Relaxed structures: Ta2Co2AlSb

In Ta2Co2AlSb, every Sb atom was replaced by P, As or Bi. Each began in the structure of Ta2Co2AlSb, and the atoms and the lattice relaxed within its symmetry.

Ta2Co2AlSb (I-42d), relaxed in HSE06 (VASP):
{"group": "I-42d", "cell": {"a": 5.784, "c": 11.565}, "sites": [["Al", "4a", 0, 0, 0], ["Co", "8d", 0.2472, 0.75, 0.125], ["Sb", "4b", 0, 0, 0.5], ["Ta", "8c", 0, 0, 0.2432]]}

Ta2Co2AlSb (I-42d), relaxed in PBEsol (GPAW):
{"group": "I-42d", "cell": {"a": 5.797, "c": 11.588}, "sites": [["Al", "4a", 0, 0, 0], ["Co", "8d", 0.2475, 0.75, 0.125], ["Sb", "4b", 0, 0, 0.5], ["Ta", "8c", 0, 0, 0.2439]]}

Ta2Co2AlSb (I-42d), relaxed in vdW-DF2 (VASP):
{"group": "I-42d", "cell": {"a": 5.981, "c": 11.95}, "sites": [["Al", "4a", 0, 0, 0], ["Co", "8d", 0.2424, 0.75, 0.125], ["Sb", "4b", 0, 0, 0.5], ["Ta", "8c", 0, 0, 0.2422]]}

Ta2Co2AlP (I-42d), relaxed in PBEsol (GPAW):
{"group": "I-42d", "cell": {"a": 5.593, "c": 11.243}, "sites": [["Al", "4a", 0, 0, 0], ["Co", "8d", 0.2346, 0.75, 0.625], ["P", "4b", 0, 0, 0.5], ["Ta", "8c", 0, 0, 0.2475]]}

Ta2Co2AlP (I-42d), relaxed in r2SCAN (VASP):
{"group": "I-42d", "cell": {"a": 5.605, "c": 11.271}, "sites": [["Al", "4a", 0, 0, 0], ["Co", "8d", 0.2352, 0.75, 0.625], ["P", "4b", 0, 0, 0.5], ["Ta", "8c", 0, 0, 0.2474]]}

Ta2Co2AlP (I-42d), relaxed in vdW-DF2 (VASP):
{"group": "I-42d", "cell": {"a": 5.751, "c": 11.594}, "sites": [["Al", "4a", 0, 0, 0], ["Co", "8d", 0.2386, 0.75, 0.625], ["P", "4b", 0, 0, 0.5], ["Ta", "8c", 0, 0, 0.2465]]}

Ta2Co2AlAs (I-42d), relaxed in PBEsol (GPAW):
{"group": "I-42d", "cell": {"a": 5.661, "c": 11.374}, "sites": [["Al", "4a", 0, 0, 0], ["As", "4b", 0, 0, 0.5], ["Co", "8d", 0.2423, 0.75, 0.625], ["Ta", "8c", 0, 0, 0.2465]]}

Ta2Co2AlAs (I-42d), relaxed in r2SCAN (VASP):
{"group": "I-42d", "cell": {"a": 5.673, "c": 11.404}, "sites": [["Al", "4a", 0, 0, 0], ["As", "4b", 0, 0, 0.5], ["Co", "8d", 0.2431, 0.75, 0.625], ["Ta", "8c", 0, 0, 0.2462]]}

Ta2Co2AlAs (I-42d), relaxed in vdW-DF2 (VASP):
{"group": "I-42d", "cell": {"a": 5.833, "c": 11.742}, "sites": [["Al", "4a", 0, 0, 0], ["As", "4b", 0, 0, 0.5], ["Co", "8d", 0.2474, 0.75, 0.625], ["Ta", "8c", 0, 0, 0.2451]]}

Ta2Co2AlBi (I-42d), relaxed in PBEsol (GPAW):
{"group": "I-42d", "cell": {"a": 5.868, "c": 11.708}, "sites": [["Al", "4a", 0, 0, 0], ["Bi", "4b", 0, 0, 0.5], ["Co", "8d", 0.2384, 0.75, 0.125], ["Ta", "8c", 0, 0, 0.2418]]}

Ta2Co2AlBi (I-42d), relaxed in r2SCAN (VASP):
{"group": "I-42d", "cell": {"a": 5.89, "c": 11.756}, "sites": [["Al", "4a", 0, 0, 0], ["Bi", "4b", 0, 0, 0.5], ["Co", "8d", 0.2367, 0.75, 0.125], ["Ta", "8c", 0, 0, 0.2409]]}

Ta2Co2AlBi (I-42d), relaxed in vdW-DF2 (VASP):
{"group": "I-42d", "cell": {"a": 6.07, "c": 12.091}, "sites": [["Al", "4a", 0, 0, 0], ["Bi", "4b", 0, 0, 0.5], ["Co", "8d", 0.2315, 0.75, 0.125], ["Ta", "8c", 0, 0, 0.2396]]}

Ta2Co2AlAs (I-42d), held on the lattice of Ta2Co2AlSb, relaxed in HSE06 (VASP):
{"group": "I-42d", "cell": {"a": 5.784, "c": 11.565}, "sites": [["Al", "4a", 0, 0, 0], ["As", "4b", 0, 0, 0.5], ["Co", "8d", 0.2422, 0.75, 0.625], ["Ta", "8c", 0, 0, 0.2463]]}

Ta2Co2AlAs (I-42d), held on the lattice of Ta2Co2AlSb, relaxed in PBEsol (GPAW):
{"group": "I-42d", "cell": {"a": 5.797, "c": 11.588}, "sites": [["Al", "4a", 0, 0, 0], ["As", "4b", 0, 0, 0.5], ["Co", "8d", 0.2424, 0.75, 0.625], ["Ta", "8c", 0, 0, 0.2464]]}

Ta2Co2AlAs (I-42d), held on the lattice of Ta2Co2AlSb, relaxed in r2SCAN (VASP):
{"group": "I-42d", "cell": {"a": 5.819, "c": 11.631}, "sites": [["Al", "4a", 0, 0, 0], ["As", "4b", 0, 0, 0.5], ["Co", "8d", 0.2435, 0.75, 0.625], ["Ta", "8c", 0, 0, 0.246]]}

Ta2Co2AlAs (I-42d), held on the lattice of Ta2Co2AlSb, relaxed in vdW-DF2 (VASP):
{"group": "I-42d", "cell": {"a": 5.981, "c": 11.949}, "sites": [["Al", "4a", 0, 0, 0], ["As", "4b", 0, 0, 0.5], ["Co", "8d", 0.2493, 0.75, 0.625], ["Ta", "8c", 0, 0, 0.2445]]}
